Relaxed structures: TiAu4Zn3

In TiAu4Zn3, one Au atom in 16 was replaced by Ni, Cu or Cd. All runs used one cell of 32 atoms, in which the atoms and the lattice relaxed.

TiAu4Zn3 (P4/mmm), relaxed in HSE06:
{"group": "P4/mmm", "cell": {"a": 4.535, "c": 6.298}, "sites": [["Au", "4i", 0, 0.5, 0.2458], ["Ti", "1a", 0, 0, 0], ["Zn", "1b", 0, 0, 0.5], ["Zn", "1c", 0.5, 0.5, 0], ["Zn", "1d", 0.5, 0.5, 0.5]]}

TiAu4Zn3 (P4/mmm), relaxed in HISS:
{"group": "P4/mmm", "cell": {"a": 4.523, "c": 6.273}, "sites": [["Au", "4i", 0, 0.5, 0.2456], ["Ti", "1a", 0, 0, 0], ["Zn", "1b", 0, 0, 0.5], ["Zn", "1c", 0.5, 0.5, 0], ["Zn", "1d", 0.5, 0.5, 0.5]]}

Ni substituting for Au in TiAu4Zn3 (P4/mmm), 1 in 16, relaxed in r2SCAN:
32
Lattice="4.4288 4.4025 6.4721 -4.4288 4.4025 -6.4721 -4.4288 -4.4025 6.4721" pbc="T T T"
Ti -4.429 4.392 -6.412
Au -4.429 2.201 -1.755
Au -2.226 4.442 -1.642
Ti -4.429 0.128 0.011
Zn -6.617 2.201 0.018
Zn -2.24 2.201 0.018
Ti -4.429 4.275 0.011
Zn -2.123 6.604 0.039
Ti 0 4.413 0.06
Ni 0 2.201 1.305
Au -6.648 0.043 1.624
Au -2.21 0.043 1.624
Au -2.21 4.36 1.624
Au -4.429 2.201 1.845
Au 0 6.604 1.773
Zn 0 0.216 3.147
Zn -1.954 2.201 3.149
Zn 1.954 2.201 3.149
Zn 0 4.186 3.147
Zn -6.54 -2.201 3.248
Zn -2.318 -2.201 3.248
Zn -4.429 -0.117 3.264
Au -2.203 0.04 4.83
Au -4.429 2.201 4.77
Au -2.203 4.363 4.83
Au 2.203 4.363 4.83
Au -4.429 -2.201 5.018
Au 0 2.201 5.038
Zn -2.306 2.201 6.511
Au 0 2.201 7.98
Au -2.219 -0.043 8.096
Zn 0 0.117 9.736

Ni substituting for Au in TiAu4Zn3 (P4/mmm), 1 in 16, relaxed in PBEsol:
32
Lattice="4.3852 4.3583 6.4683 -4.3852 4.3583 -6.4683 -4.3852 -4.3583 6.4683" pbc="T T T"
Ti -4.385 4.334 -6.406
Au -4.385 2.179 -1.779
Au -2.203 4.392 -1.643
Ti -4.385 0.141 0.008
Zn -6.539 2.179 0.023
Zn -2.232 2.179 0.023
Ti -4.385 4.217 0.008
Zn -2.09 6.538 0.029
Ti 0 4.382 0.063
Ni 0 2.179 1.311
Au -6.58 0.032 1.632
Au -2.191 0.032 1.632
Au -2.191 4.326 1.632
Au -4.385 2.179 1.844
Au 0 6.538 1.783
Zn 0 0.219 3.149
Zn 0 4.139 3.149
Zn -6.461 -2.179 3.246
Zn -2.309 -2.179 3.246
Zn -1.95 2.179 3.158
Zn 1.95 2.179 3.158
Zn -4.385 -0.13 3.26
Au -4.385 2.179 4.738
Au -2.183 0.034 4.825
Au -2.183 4.325 4.825
Au 2.183 4.325 4.825
Au -4.385 -2.179 5.032
Au 0 2.179 5.038
Zn -2.295 2.179 6.497
Au 0 2.179 7.952
Au -2.194 -0.032 8.101
Zn 0 0.13 9.728

Ni substituting for Au in TiAu4Zn3 (P4/mmm), 1 in 16, relaxed in HSE06:
32
Lattice="4.5059 4.4932 6.3082 -4.5059 4.4932 -6.3082 -4.5059 -4.4932 6.3082" pbc="T T T"
Au -4.506 2.247 -1.599
Au -2.263 4.531 -1.556
Ti -4.506 0.044 0.014
Zn -2.237 2.247 0.014
Ti -4.506 4.449 0.014
Zn -2.204 6.74 0.037
Ti 0 0.044 0.054
Ti 0 4.449 0.054
Ni 0 2.247 1.285
Au -6.768 0.031 1.561
Au -2.244 0.031 1.561
Au -2.244 4.462 1.561
Au 0 6.74 1.628
Au -4.506 2.247 1.653
Zn 0 0.152 3.088
Zn -2.05 2.247 3.062
Zn 2.05 2.247 3.062
Zn 0 4.342 3.088
Zn -6.73 -2.247 3.176
Zn -2.282 -2.247 3.176
Zn -4.506 -0.032 3.175
Au -4.506 2.247 4.71
Au -4.506 -2.247 4.812
Au -2.243 0.037 4.753
Au -2.243 4.456 4.753
Au 2.243 4.456 4.753
Au 0 2.247 4.859
Zn -2.269 -2.247 6.322
Zn -2.302 2.247 6.345
Au -2.262 -0.031 7.869
Au 0 2.247 7.855
Zn 0 0.032 9.483

Cu substituting for Au in TiAu4Zn3 (P4/mmm), 1 in 16, relaxed in r2SCAN:
32
Lattice="4.4093 4.3942 6.536 -4.4093 4.3942 -6.536 -4.4093 -4.3942 6.536" pbc="T T T"
Au -4.409 2.197 -1.792
Au -2.213 4.405 -1.666
Ti -4.409 0.132 0.012
Zn -6.553 2.197 0.014
Zn -2.266 2.197 0.014
Ti -4.409 4.262 0.012
Ti 0 4.497 0.016
Zn -2.113 6.591 0.019
Ti 0 8.685 0.016
Cu 0 2.197 1.461
Au -6.645 0.06 1.629
Au -2.173 0.06 1.629
Au -2.173 4.334 1.629
Au -4.409 2.197 1.845
Au 0 6.591 1.822
Zn 0 0.195 3.214
Zn -2.026 2.197 3.242
Zn 2.026 2.197 3.242
Zn 0 4.199 3.214
Zn -4.409 -0.161 3.273
Au -4.409 2.197 4.753
Au -2.197 0.011 4.87
Au -2.197 4.383 4.87
Au 2.197 4.383 4.87
Au 0 2.197 5.067
Au -4.409 -2.197 5.16
Zn -2.296 2.197 6.555
Au 0 2.197 8.014
Au -2.236 -0.06 8.165
Zn 0 0.161 9.809
Zn -2.068 2.197 9.8
Zn 2.068 2.197 9.8

Cu substituting for Au in TiAu4Zn3 (P4/mmm), 1 in 16, relaxed in PBEsol:
32
Lattice="4.3715 4.3526 6.5193 -4.3715 4.3526 -6.5193 -4.3715 -4.3526 6.5193" pbc="T T T"
Au -4.371 2.176 -1.81
Au -2.195 4.362 -1.663
Ti -4.371 0.147 0.011
Zn -6.491 2.176 0.018
Zn -2.252 2.176 0.018
Ti -4.371 4.206 0.011
Ti 0 4.463 0.019
Zn -2.086 6.529 0.014
Ti 0 8.595 0.019
Cu 0 2.176 1.441
Au -6.581 0.045 1.635
Au -2.162 0.045 1.635
Au -2.162 4.308 1.635
Au -4.371 2.176 1.845
Au 0 6.529 1.825
Zn 0 0.202 3.204
Zn -2.006 2.176 3.232
Zn 2.006 2.176 3.232
Zn 0 4.151 3.204
Zn -4.371 -0.161 3.268
Au -4.371 2.176 4.729
Au -2.177 0.009 4.856
Au -2.177 4.343 4.856
Au 2.177 4.343 4.856
Au -4.371 -2.176 5.141
Au 0 2.176 5.065
Zn -2.285 2.176 6.533
Au 0 2.176 7.984
Au -2.21 -0.045 8.154
Zn 0 0.161 9.787
Zn -2.043 2.176 9.776
Zn 2.043 2.176 9.776

Cu substituting for Au in TiAu4Zn3 (P4/mmm), 1 in 16, relaxed in HSE06:
32
Lattice="4.517 4.5147 6.2905 -4.517 4.5147 -6.2905 -4.517 -4.5147 6.2905" pbc="T T T"
Au -4.517 2.257 -1.624
Au -2.263 4.527 -1.552
Ti -4.517 0.045 0.005
Zn -6.758 2.257 0.01
Zn -2.276 2.257 0.01
Ti -4.517 4.47 0.005
Ti 0 4.546 0.007
Zn -2.209 6.772 0.02
Ti 0 8.998 0.007
Au -6.805 0.049 1.544
Au -2.229 0.049 1.544
Cu 0 2.257 1.484
Au -2.229 4.465 1.544
Au -4.517 2.257 1.625
Au 0 6.772 1.636
Zn -6.705 -2.257 3.146
Zn -2.329 -2.257 3.146
Zn -4.517 -0.078 3.142
Zn 0 0.104 3.108
Zn -2.17 2.257 3.125
Zn 2.17 2.257 3.125
Zn 0 4.41 3.108
Au -2.254 0.012 4.739
Au -4.517 2.257 4.658
Au -2.254 4.502 4.739
Au 2.254 4.502 4.739
Au 0 2.257 4.791
Au -4.517 -2.257 4.896
Zn -2.308 2.257 6.311
Au -2.288 -0.049 7.834
Au 0 2.257 7.764
Zn 0 0.078 9.432

Cd substituting for Au in TiAu4Zn3 (P4/mmm), 1 in 16, relaxed in r2SCAN:
32
Lattice="4.3822 4.3823 6.7052 -4.3822 4.3823 -6.7052 -4.3822 -4.3823 6.7052" pbc="T T T"
Zn -4.382 4.17 -3.326
Au -2.207 4.394 -1.703
Au -4.382 2.191 -1.489
Zn -2.103 2.191 -0.045
Au -4.382 2.191 1.488
Au 0 6.573 1.482
Au -6.621 0.063 1.701
Au -2.144 0.063 1.701
Au -2.144 4.32 1.701
Cd 0 2.191 1.949
Zn -4.382 0.113 3.33
Zn -4.382 4.269 3.33
Zn -2.086 6.573 3.327
Zn 2.086 6.573 3.327
Zn -6.329 2.191 3.418
Zn -2.435 2.191 3.418
Zn 0 4.595 3.379
Au 0 2.191 4.821
Au -4.382 -2.191 4.854
Au -2.175 0.011 5.002
Au -2.175 4.371 5.002
Au 2.175 4.371 5.002
Au -4.382 2.191 5.235
Ti -4.382 -4.273 6.647
Ti -4.382 -0.11 6.647
Zn -2.279 -2.191 6.66
Ti 0 0.13 6.717
Zn -2.077 2.191 6.725
Zn 2.077 2.191 6.725
Ti 0 4.253 6.717
Au -2.239 -0.063 8.406
Au 0 2.191 8.548

Cd substituting for Au in TiAu4Zn3 (P4/mmm), 1 in 16, relaxed in PBEsol:
32
Lattice="4.3457 4.339 6.6837 -4.3457 4.339 -6.6837 -4.3457 -4.339 6.6837" pbc="T T T"
Zn -4.346 4.128 -3.319
Au -2.189 4.348 -1.701
Au -4.346 2.17 -1.471
Zn -2.074 2.17 -0.038
Au -4.346 2.17 1.473
Au 0 6.509 1.467
Au -6.556 0.046 1.699
Au -2.136 0.046 1.699
Au -2.136 4.293 1.699
Cd 0 2.17 1.942
Zn -4.346 0.13 3.326
Zn -4.346 4.209 3.326
Zn -2.052 6.509 3.323
Zn 2.052 6.509 3.323
Zn -6.282 2.17 3.398
Zn -2.41 2.17 3.399
Zn 0 4.55 3.364
Au -4.346 -2.17 4.814
Au 0 2.17 4.794
Au -2.157 0.009 4.982
Au -2.157 4.33 4.982
Au 2.157 4.33 4.982
Au -4.346 2.17 5.226
Ti -4.346 -4.213 6.629
Zn -2.272 -2.17 6.646
Ti -4.346 -0.126 6.629
Ti 0 0.145 6.694
Zn -2.053 2.17 6.699
Zn 2.053 2.17 6.699
Ti 0 4.194 6.694
Au -2.21 -0.046 8.383
Au 0 2.17 8.545

Cd substituting for Au in TiAu4Zn3 (P4/mmm), 1 in 16, relaxed in HSE06 (doubtful: it relaxed to a cell whose proportions differ from the given one's by over 8%):
32
Lattice="4.5405 4.5424 6.3266 -4.5405 4.5424 -6.3266 -4.5405 -4.5424 6.3266" pbc="T T T"
Zn -4.541 4.459 -3.139
Au -4.541 2.271 -1.557
Au -2.273 4.553 -1.566
Zn -6.798 2.271 -0.066
Zn -2.283 2.271 -0.066
Au -6.845 0.069 1.543
Au -2.236 0.069 1.543
Au -4.541 2.271 1.488
Au -2.236 4.473 1.543
Au 0 6.814 1.533
Cd 0 2.271 1.722
Zn -4.541 0.015 3.141
Zn -4.541 4.527 3.141
Zn -6.656 2.271 3.237
Zn -2.425 2.271 3.237
Zn 0 4.626 3.188
Au 0 2.271 4.719
Au -4.541 -2.271 4.79
Au -2.267 0.01 4.76
Au -2.267 4.532 4.76
Au 2.267 4.532 4.76
Au -4.541 2.271 4.864
Ti -4.541 -0.001 6.284
Ti 0 0.019 6.324
Ti 0 4.523 6.324
Zn -2.231 2.271 6.364
Zn 2.231 2.271 6.364
Au -2.304 -0.069 7.87
Au 0 2.271 7.9
Zn -2.263 2.271 9.46
Zn 2.263 2.271 9.46
Ti 0 0.001 12.61

Cd substituting for Au in TiAu4Zn3 (P4/mmm), 1 in 16, relaxed in HISS (doubtful: it relaxed to a cell whose proportions differ from the given one's by over 8%):
32
Lattice="4.5354 4.537 6.282 -4.5354 4.537 -6.282 -4.5354 -4.537 6.282" pbc="T T T"
Zn -4.535 4.463 -3.116
Au -4.535 2.268 -1.557
Au -2.267 4.548 -1.554
Zn -6.782 2.268 -0.066
Zn -2.289 2.269 -0.066
Au -6.838 0.07 1.53
Au -2.233 0.07 1.53
Au -4.535 2.268 1.491
Au -2.233 4.467 1.53
Au 0 6.805 1.527
Cd 0 2.268 1.705
Zn -4.535 0.003 3.118
Zn -4.535 4.534 3.118
Zn -6.66 2.268 3.215
Zn -2.411 2.268 3.215
Zn 0 4.611 3.166
Au -2.268 0.011 4.728
Au 0 2.268 4.699
Au -2.268 4.526 4.728
Au 2.268 4.526 4.728
Au -4.535 -2.268 4.772
Au -4.535 2.268 4.814
Ti -4.535 0.006 6.242
Ti -4.535 4.531 6.242
Ti 0 0.012 6.279
Zn -2.238 2.268 6.319
Zn 2.238 2.268 6.319
Ti 0 4.525 6.279
Au -2.302 -0.07 7.812
Au 0 2.268 7.828
Zn -2.253 2.268 9.392
Zn 2.253 2.268 9.392
